Computed properties of Al3B4N7 (R3m)

The starting structure is that of BN (F-43m), with 3/7 of the B replaced by Al in one ordered arrangement.

r2SCAN: meta-GGA DFT (VASP), gave the structure
PET-OMat-S: machine-learned potential, relaxed for itself

Computing times, on virtual CPUs of a shared Intel Xeon server
Method | k-points | One run
r2SCAN (VASP) | 10×10×10 | 4.6 min on 2 CPUs
revTPSS (VASP) | 10×10×10 | 18 min on 1 CPU
HSE03 (VASP) | 6×6×6 | 15 min on 16 CPUs
PET-OMat-S | n/a | under 1 s on 1 CPU
One run is the wall time to compute the 14-atom cell from scratch, at fixed geometry with those k-points, plus any analysis of its bands, orbitals and charges, which differs between methods.

data_Al3B4N7
_symmetry_space_group_name_H-M 'R3m'
_symmetry_Int_Tables_number 160
_cell_length_a 2.81
_cell_length_b 2.81
_cell_length_c 48.246
_cell_angle_alpha 90
_cell_angle_beta 90
_cell_angle_gamma 120
loop_
_atom_site_label
_atom_site_fract_x
_atom_site_fract_y
_atom_site_fract_z
B1 0 0 0.2877
B2 0 0 0.8575
B3 0 0 0.4272
B4 0 0 0.7178
N1 0 0 0.3193
N2 0 0 0.61
N3 0 0 0.889
N4 0 0 0.1797
N5 0 0 0.4587
N6 0 0 0.7495
N7 0 0 0.0402
Al1 0 0 0.0014
Al2 0 0 0.5711
Al3 0 0 0.1409

Al has 4 N at 1.79 to 1.87 Å; B has 4 N at 1.52 to 1.71 Å.

At 0 K, PET-OMat-S finds no imaginary vibration in a supercell of 56 atoms.

Formation energy (eV/atom): r2SCAN gives −1.119, PET-OMat-S gives −0.979
Bulk modulus (GPa): PET-OMat-S gives 257